Relaxed structures: SnH4

In SnH4, every Sn atom was replaced by Si, V or Pb. Each began in the structure of SnH4, and the atoms and the lattice relaxed within its symmetry.

SnH4 (C2/c), relaxed in rev-vdW-DF2 (VASP):
{"group": "C2/c", "cell": {"a": 8.885, "b": 4.533, "c": 8.796, "beta": 119.77}, "sites": [["H", "8f", 0.0385, 0.2855, 0.425], ["H", "8f", 0.178, 0.1543, 0.8067], ["Sn", "4e", 0, 0.065, 0.25]]}

SnH4 (C2/c), relaxed in LDA (SIESTA) (doubtful: it relaxed to a cell whose proportions differ from the given one's by over 8%):
{"group": "C2/c", "cell": {"a": 8.457, "b": 4.359, "c": 7.711, "beta": 118.15}, "sites": [["H", "8f", 0.0018, 0.3343, 0.4327], ["H", "8f", 0.1899, 0.1261, 0.8476], ["Sn", "4e", 0, 0.1001, 0.25]]}

SiH4 (C2/c), relaxed in rev-vdW-DF2 (VASP):
{"group": "C2/c", "cell": {"a": 8.277, "b": 4.311, "c": 8.011, "beta": 118.68}, "sites": [["H", "8f", 0.0263, 0.2787, 0.9129], ["H", "8f", 0.1658, 0.1221, 0.3091], ["Si", "4e", 0, 0.0776, 0.75]]}

SiH4 (C2/c), relaxed in SCAN+rVV10 (VASP):
{"group": "C2/c", "cell": {"a": 8.103, "b": 4.239, "c": 7.83, "beta": 117.52}, "sites": [["H", "8f", 0.0272, 0.2801, 0.9148], ["H", "8f", 0.166, 0.1243, 0.3053], ["Si", "4e", 0, 0.0773, 0.75]]}

SiH4 (C2/c), relaxed in LDA (SIESTA) (doubtful: it relaxed to a cell whose proportions differ from the given one's by over 8%):
{"group": "C2/c", "cell": {"a": 7.972, "b": 4.272, "c": 6.988, "beta": 119.85}, "sites": [["H", "8f", 0.0081, 0.304, 0.0787], ["H", "8f", 0.1798, 0.1057, 0.859], ["Si", "4e", 0, 0.0963, 0.25]]}

VH4 (Cccm), unstable to distortion according to a learned potential, relaxed in rev-vdW-DF2 (VASP):
{"group": "Cccm", "cell": {"a": 3.177, "b": 5.563, "c": 6.194}, "sites": [["H", "8h", 0, 0.1675, 0.25], ["H", "8l", 0.1821, 0.4083, 0.5], ["V", "4b", 0, 0.5, 0.25]]}

PbH4 (C2/c), relaxed in rev-vdW-DF2 (VASP):
{"group": "C2/c", "cell": {"a": 8.98, "b": 4.544, "c": 8.846, "beta": 119.19}, "sites": [["H", "8f", 0.0365, 0.3016, 0.9283], ["H", "8f", 0.1811, 0.1521, 0.3085], ["Pb", "4e", 0, 0.0743, 0.75]]}

PbH4 (C2/c), relaxed in SCAN+rVV10 (VASP):
{"group": "C2/c", "cell": {"a": 8.831, "b": 4.439, "c": 8.726, "beta": 120.28}, "sites": [["H", "8f", 0.0383, 0.3035, 0.4292], ["H", "8f", 0.1828, 0.1532, 0.8105], ["Pb", "4e", 0, 0.0749, 0.25]]}

VH4 (C2/c), held on the lattice of SnH4, spin-polarized, relaxed in rev-vdW-DF2 (VASP):
{"group": "C2/c", "cell": {"a": 8.906, "b": 4.522, "c": 8.823, "beta": 120.24}, "sites": [["H", "8f", 0.1217, 0.4377, 0.4201], ["H", "8f", 0.1218, 0.0067, 0.2013], ["V", "4e", 0, 0.2192, 0.25]]}

VH4 (C2/c), held on the lattice of SnH4, spin-polarized, relaxed in SCAN+rVV10 (VASP):
{"group": "C2/c", "cell": {"a": 8.82, "b": 4.375, "c": 8.546, "beta": 119.58}, "sites": [["H", "8f", 0.1214, 0.0032, 0.1972], ["H", "8f", 0.1221, 0.444, 0.4232], ["V", "4e", 0, 0.22, 0.25]]}
